Computed properties of MoPO4F (C2/c)

MoPO4F was built from WPO4F (P-1) by replacing W by Mo.

How was it computed?
PBEsol: plane-wave DFT (Quantum ESPRESSO), gave the structure
PET-OMat-S: machine-learned potential, relaxed for itself
r2SCAN: meta-GGA DFT (VASP), at the PBEsol geometry

Computing times, on virtual CPUs of a shared Intel Xeon server
Method | k-points | One run
PBEsol (Quantum ESPRESSO) | 6×6×5 | 4.2 min on 16 CPUs
r2SCAN (VASP) | 6×6×5 | not given
rMS-RPBEl (VASP) | 6×6×5 | not given
HSE06 (VASP) | 4×4×3 | not given
PET-OMat-S | n/a | under 1 s on 1 CPU
One run is the wall time to compute the 14-atom cell from scratch, at fixed geometry with those k-points, plus any analysis of its bands, orbitals and charges, which differs between methods.

PBEsol often misses the gap of magnetic compounds like this one. The formation energy's elemental references include orthorhombic P. The density of states is a broadened average over interpolated bands, and can be 20% or more from the value at the Fermi level itself. The spins were started parallel, and another order may lie lower.

What does the calculation predict?
Property | PBEsol | PET-OMat-S | r2SCAN
Formation energy (eV/atom) | −2.142 | n/a | n/a
Spin moment per atom (μB) | 0.29 | n/a | 0.29
Volume per atom (Å³) | 12.92 | 13.98 | n/a
Density of states within 0.4 eV of E_F (states/eV per atom) | 0.31 | n/a | 0.21

It has no band gap in PBEsol, and the states at the Fermi level are mainly Mo d.

What is known of its stability?
At 0 K, PET-OMat-S finds almost no stiffness against one strain.

Where are the atoms?
{"space_group": "C2/c (No. 15)", "abc_angstrom": [7.418, 7.409, 7.468], "angles": [90, 118.2, 90], "sites": [["O", "8f", 0.0941, 0.7431, 0.1509], ["O", "8f", 0.3313, 0.0034, 0.0857], ["F", "4e", 0, 0.1618, 0.25], ["P", "4e", 0, 0.6197, 0.25], ["Mo", "4d", 0.25, 0.75, 0]]}